Monoclinic Sn4GePb7 from first principles

Sn4GePb7 was built from Sn4GeSi7 (Cm; itself made from Si by substitution) by replacing Si by Pb.

Method
We optimised the atoms and lattice with plane-wave r2SCAN in VASP, keeping the symmetry. We then ran LDA (GPAW) on the result. For comparison we relaxed it with PBEsol (VASP) and the machine-learned potential SevenNet-0.

Computing times, on virtual CPUs of a shared Intel Xeon server
Method | k-points | One run
r2SCAN (VASP) | 6×3×6 | not given
r2SCAN (GPAW) | 6×3×6 | 51 min on 8 CPUs
PBEsol (VASP) | 6×3×6 | not given
LDA (GPAW) | 6×3×6 | 5.8 min on 8 CPUs
r2SCAN+rVV10 (VASP) | 6×3×6 | not given
SevenNet-0 | n/a | under 1 s on 1 CPU
One run is the wall time to compute the 12-atom cell from scratch, at fixed geometry with those k-points, plus any analysis of its bands, orbitals and charges, which differs between methods.

The density of states is a broadened average over interpolated bands, and can be 20% or more from the value at the Fermi level itself.

Structure
The crystal is monoclinic, Cm (No. 8), with a = 20.760 Å, b = 4.738 Å, c = 9.535 Å, β = 103.3°. Its sites are Pb 2a (0.7544, 0, 0.614), 2a (0.7549, 0, 0.140), 2a (0.1651, 0, 0.093), 2a (0.4078, 0, 0.450), 2a (0.0884, 0, 0.787), 2a (0.4173, 0, 0.962), 2a (0.4989, 0, 0.743); Ge 2a (0.8339, 0, 0.416); Sn 2a (0.8323, 0, 0.917), 2a (0.0791, 0, 0.298), 2a (0.4990, 0, 0.256), 2a (0.1691, 0, 0.574).

Properties
Method | Formation energy (eV/atom) | Volume per atom (Å³) | Density of states within 0.4 eV of E_F (states/eV per atom)
r2SCAN | 0.150 | 38.03 | 0.22
PBEsol | 0.228 | 37.42 | 0.25
SevenNet-0 | 0.196 | 39.94 | n/a
LDA | n/a | n/a | 0.26

It has no band gap in r2SCAN, and the states at the Fermi level are mainly Pb p and Sn p.

Stability
At 0 K, SevenNet-0 finds a vibration that is very soft or unstable. In r2SCAN it is unstable against its elements.